Relaxed structures: LaPO4

One point defect at a time was put into LaPO4: O vacancy (site 3 of 4); La vacancy; H interstitial. The perfect cell has 24 atoms. Its lattice was held, and the atoms relaxed.

LaPO4 (P21/c), relaxed in r2SCAN:
{"group": "P2_1/c", "cell": {"a": 6.511, "b": 7.098, "c": 8.299, "beta": 126.42}, "sites": [["La", "4e", 0.1818, 0.16, 0.2826], ["O", "4e", 0.1172, 0.6694, 0.6194], ["O", "4e", 0.1959, 0.5078, 0.2507], ["O", "4e", 0.3292, 0.6074, 0.0264], ["O", "4e", 0.4187, 0.215, 0.1291], ["P", "4e", 0.3078, 0.6638, 0.1953]]}

LaPO4 (P21/c), relaxed in PBEsol:
{"group": "P2_1/c", "cell": {"a": 6.466, "b": 7.065, "c": 8.242, "beta": 126.23}, "sites": [["La", "4e", 0.182, 0.1595, 0.2829], ["O", "4e", 0.1143, 0.6685, 0.6183], ["O", "4e", 0.1939, 0.5061, 0.251], ["O", "4e", 0.3313, 0.607, 0.0253], ["O", "4e", 0.4162, 0.2152, 0.1278], ["P", "4e", 0.3075, 0.6636, 0.1952]]}

LaPO4 (P21/c), relaxed in r2SCAN+rVV10:
{"group": "P2_1/c", "cell": {"a": 6.492, "b": 7.066, "c": 8.281, "beta": 126.67}, "sites": [["La", "4e", 0.1787, 0.1604, 0.281], ["O", "4e", 0.1178, 0.6678, 0.6198], ["O", "4e", 0.1981, 0.5078, 0.2515], ["O", "4e", 0.3282, 0.6093, 0.0247], ["O", "4e", 0.4152, 0.2158, 0.128], ["P", "4e", 0.3094, 0.6647, 0.1955]]}

A neutral O vacancy (site 3 of 4) in LaPO4 (P21/c), 24-atom cell, relaxed in r2SCAN:
23
Lattice="-6.5109 0 -0.0072 -1.5765 0 -6.6798 0 -7.0977 0" pbc="T T T"
O -7.866 -1.258 -5.969
O -5.964 -5.534 -5.819
P -6.915 -2.497 -5.567
La -3.683 -2.378 -5.147
O -4.053 -7.007 -5.012
O -1.495 -3.529 -5
La -1.751 -5.966 -4.802
P -5.059 -5.91 -4.639
O -6.051 -2.042 -4.329
O -4.207 -4.73 -4.108
O -6.056 -6.329 -3.533
O -2.122 -0.852 -3.174
O -1.979 -5.113 -2.451
O -3.953 -2.367 -2.397
P -3.064 -1.159 -1.985
La -6.36 -1.147 -1.95
O -6.581 -3.593 -1.694
O -4.062 -0.034 -1.677
La -4.293 -4.689 -1.431
P -1.077 -4.69 -1.289
O -0.202 -5.858 -0.756
O -2.141 -1.466 -0.809
O -2.061 -4.235 -0.19

A neutral O vacancy (site 3 of 4) in LaPO4 (P21/c), 24-atom cell, relaxed in PBEsol:
23
Lattice="-6.466 0 -0.0175 -1.5763 0 -6.6526 0 -7.0653 0" pbc="T T T"
O -7.83 -1.251 -5.966
O -5.941 -5.499 -5.809
P -6.868 -2.495 -5.565
La -3.655 -2.368 -5.132
O -4.019 -6.984 -5.004
O -1.503 -3.528 -4.981
La -1.745 -5.943 -4.78
P -5.029 -5.882 -4.625
O -6.004 -2.034 -4.319
O -4.169 -4.702 -4.086
O -6.037 -6.305 -3.52
O -2.099 -0.85 -3.175
O -1.979 -5.094 -2.448
O -3.946 -2.362 -2.395
P -3.048 -1.152 -1.981
La -6.318 -1.14 -1.954
O -6.523 -3.565 -1.696
O -4.053 -0.022 -1.673
La -4.267 -4.663 -1.429
P -1.072 -4.667 -1.28
O -2.118 -1.458 -0.801
O -0.192 -5.837 -0.742
O -2.07 -4.205 -0.185

A neutral O vacancy (site 3 of 4) in LaPO4 (P21/c), 24-atom cell, relaxed in r2SCAN+rVV10:
23
Lattice="-6.4922 0 0.0086 -1.5559 0 -6.6405 0 -7.0657 0" pbc="T T T"
O -7.821 -1.24 -5.917
O -5.948 -5.509 -5.783
P -6.871 -2.48 -5.519
La -3.651 -2.368 -5.1
O -4.038 -6.977 -4.979
O -1.467 -3.513 -4.968
La -1.744 -5.94 -4.782
P -5.04 -5.878 -4.605
O -6.011 -2.026 -4.28
O -4.185 -4.697 -4.081
O -6.03 -6.284 -3.488
O -2.107 -0.857 -3.16
O -1.984 -5.094 -2.443
O -3.933 -2.364 -2.374
P -3.043 -1.158 -1.964
La -6.33 -1.139 -1.918
O -6.568 -3.575 -1.673
O -4.039 -0.033 -1.653
La -4.29 -4.669 -1.423
P -1.08 -4.674 -1.283
O -0.202 -5.843 -0.758
O -2.118 -1.463 -0.791
O -2.058 -4.229 -0.175

A neutral La vacancy in LaPO4 (P21/c), 24-atom cell, spin-polarized, relaxed in r2SCAN:
23
Lattice="-6.5109 0 -0.0072 -1.5765 0 -6.6798 0 -7.0977 0" pbc="T T T"
O -5.894 -3.053 -6.398
O -7.896 -1.525 -6.158
O -5.876 -5.757 -5.896
P -6.929 -2.476 -5.448
La -3.667 -2.328 -5.092
O -4.071 -6.942 -5.044
O -1.379 -3.545 -4.842
P -5.055 -5.839 -4.605
O -6.135 -1.853 -4.304
O -4.363 -4.546 -4.182
O -5.891 -6.254 -3.402
O -2.202 -0.961 -3.194
O -2.079 -4.874 -2.388
O -4.07 -2.376 -2.438
P -3.123 -1.232 -1.998
La -6.458 -1.061 -1.984
O -6.525 -3.54 -1.757
O -4.059 -0.081 -1.612
La -4.349 -4.74 -1.541
P -1.024 -4.613 -1.334
O -6.725 -5.858 -0.95
O -2.191 -1.56 -0.82
O -1.81 -4.192 -0.073

A neutral La vacancy in LaPO4 (P21/c), 24-atom cell, spin-polarized, relaxed in PBEsol:
23
Lattice="-6.466 0 -0.0175 -1.5763 0 -6.6526 0 -7.0653 0" pbc="T T T"
O -5.884 -3.06 -6.353
O -7.836 -1.458 -6.143
O -5.791 -5.7 -5.945
P -6.933 -2.462 -5.396
La -3.651 -2.347 -5.097
O -3.983 -6.965 -4.989
O -1.454 -3.496 -4.795
P -5 -5.861 -4.643
O -6.08 -1.838 -4.274
O -4.343 -4.568 -4.127
O -5.932 -6.285 -3.495
O -2.176 -0.951 -3.2
O -2.062 -4.894 -2.364
O -4.059 -2.362 -2.426
P -3.116 -1.2 -2.004
La -6.415 -1.047 -1.968
O -6.491 -3.488 -1.734
O -4.072 -0.041 -1.663
La -4.312 -4.682 -1.519
P -1.006 -4.603 -1.298
O -6.586 -5.83 -1
O -2.192 -1.493 -0.806
O -1.816 -4.21 -0.047

A neutral La vacancy in LaPO4 (P21/c), 24-atom cell, spin-polarized, relaxed in r2SCAN+rVV10:
23
Lattice="-6.4922 0 0.0086 -1.5559 0 -6.6405 0 -7.0657 0" pbc="T T T"
O -5.851 -3.013 -6.356
O -7.861 -1.505 -6.074
O -5.892 -5.738 -5.842
P -6.886 -2.469 -5.387
La -3.645 -2.316 -5.054
O -4.058 -6.906 -5.021
O -1.371 -3.548 -4.847
P -5.042 -5.809 -4.568
O -4.345 -4.513 -4.162
O -6.092 -1.858 -4.239
O -5.854 -6.214 -3.346
O -2.178 -0.94 -3.176
O -2.052 -4.857 -2.434
O -4.036 -2.368 -2.418
P -3.091 -1.223 -1.976
La -6.417 -1.057 -1.942
O -6.5 -3.527 -1.714
O -4.026 -0.079 -1.571
La -4.323 -4.717 -1.519
P -1.029 -4.602 -1.341
O -0.236 -5.846 -0.919
O -2.153 -1.559 -0.806
O -1.872 -4.185 -0.113

A neutral H interstitial in LaPO4 (P21/c), 24-atom cell, spin-polarized, relaxed in r2SCAN:
25
Lattice="-6.5109 0 -0.0072 -1.5765 0 -6.6798 0 -7.0977 0" pbc="T T T"
O -6.15 -2.893 -6.441
O -1.468 -1.304 -5.859
O -6.001 -5.641 -5.833
P -7.08 -2.435 -5.307
La -3.87 -2.444 -5.217
O -4.084 -7.082 -5.017
La -1.784 -6.039 -4.913
O -1.546 -3.492 -4.737
P -5.087 -5.977 -4.643
O -6.115 -1.983 -4.21
O -4.22 -4.789 -4.139
O -6.062 -6.364 -3.524
O -2.022 -0.748 -3.14
H -1.709 -4.117 -3.006
O -3.86 -2.368 -2.554
O -1.892 -4.909 -2.458
P -2.992 -1.187 -2.03
La -6.288 -1.186 -1.902
O -6.505 -3.647 -1.756
O -3.985 -0.079 -1.641
La -4.264 -4.716 -1.433
P -0.892 -4.706 -1.027
O -0.392 -6.177 -0.918
O -2.102 -1.617 -0.864
O -2.131 -4.348 -0.152

A neutral H interstitial in LaPO4 (P21/c), 24-atom cell, spin-polarized, relaxed in PBEsol:
25
Lattice="-6.466 0 -0.0175 -1.5763 0 -6.6526 0 -7.0653 0" pbc="T T T"
O -6.101 -2.889 -6.419
O -5.974 -5.62 -5.825
O -1.491 -1.308 -5.841
P -7.042 -2.43 -5.286
La -3.853 -2.439 -5.194
O -4.051 -0.002 -4.995
La -1.782 -6.022 -4.898
O -1.553 -3.493 -4.687
P -5.059 -5.954 -4.625
O -6.071 -1.963 -4.192
O -4.186 -4.765 -4.116
O -6.053 -6.336 -3.51
H -1.691 -4.089 -3.05
O -1.997 -0.739 -3.136
O -3.853 -2.363 -2.555
O -1.892 -4.872 -2.457
P -2.978 -1.18 -2.025
La -6.249 -1.174 -1.904
O -6.449 -3.61 -1.785
O -3.977 -0.067 -1.638
La -4.242 -4.689 -1.419
P -0.887 -4.678 -1.056
O -0.387 -6.15 -0.908
O -2.083 -1.614 -0.853
O -2.095 -4.327 -0.131

A neutral H interstitial in LaPO4 (P21/c), 24-atom cell, spin-polarized, relaxed in r2SCAN+rVV10:
25
Lattice="-6.4922 0 0.0086 -1.5559 0 -6.6405 0 -7.0657 0" pbc="T T T"
O -6.119 -2.867 -6.406
O -5.987 -5.611 -5.789
O -1.45 -1.286 -5.824
P -7.04 -2.416 -5.262
La -3.837 -2.43 -5.175
O -4.065 -7.049 -4.987
La -1.775 -6.006 -4.881
O -1.521 -3.474 -4.703
P -5.066 -5.945 -4.605
O -6.071 -1.966 -4.169
O -4.194 -4.758 -4.108
O -6.029 -6.323 -3.474
O -2.005 -0.757 -3.129
H -1.713 -4.095 -2.992
O -3.84 -2.369 -2.53
O -1.896 -4.891 -2.448
P -2.967 -1.191 -2.01
La -6.25 -1.188 -1.863
O -6.494 -3.631 -1.745
O -3.955 -0.082 -1.614
La -4.261 -4.701 -1.428
P -0.896 -4.687 -1.018
O -0.399 -6.158 -0.908
O -2.073 -1.622 -0.849
O -2.137 -4.336 -0.143
